Monoclinic AlTaS2Se2 from first principles

AlTaS2Se2 was modelled from InTaS2Se2 (Pm; itself made from SnSe2 by substitution) by replacing In by Al.

We optimised the atoms and lattice with plane-wave r2SCAN+D3(BJ) in VASP, keeping the symmetry. For comparison we relaxed it with PBE+D3(BJ) (VASP).

Computing times, on virtual CPUs of a shared server
Method | k-points | One run
r2SCAN+D3(BJ) (VASP) | 6×10×6 | not given
r2SCAN+D3(BJ) (GPAW) | 6×10×6 | 3.4 min on 8 CPUs
PBE+D3(BJ) (VASP) | 6×10×6 | not given
One run is the wall time to compute the 6-atom cell from scratch, at fixed geometry with those k-points, plus any analysis of its bands, orbitals and charges, which differs between methods.

The density of states is a broadened average over interpolated bands, and can be 20% or more from the value at the Fermi level itself. The formation energy's elemental references include the S8 molecule.

data_AlTaS2Se2
_symmetry_space_group_name_H-M 'Pm'
_symmetry_Int_Tables_number 6
_cell_length_a 5.942
_cell_length_b 3.491
_cell_length_c 6.177
_cell_angle_alpha 90
_cell_angle_beta 91.37
_cell_angle_gamma 90
loop_
_atom_site_label
_atom_site_fract_x
_atom_site_fract_y
_atom_site_fract_z
S1 0.245 0.5 0.1694
S2 0.2288 0 0.6635
Se1 0.7612 0 0.3321
Se2 0.7413 0.5 0.8354
Al1 0.0043 0.5 0.5037
Ta1 0.0194 0 0.9959

Property | r2SCAN+D3(BJ) | PBE+D3(BJ)
Band gap (eV) | 0.02 | 0.00
Formation energy (eV/atom) | −1.003 | −0.871
Volume per atom (Å³) | 21.35 | 20.62
Density of states at E_F (states/eV per atom) | n/a | 0.19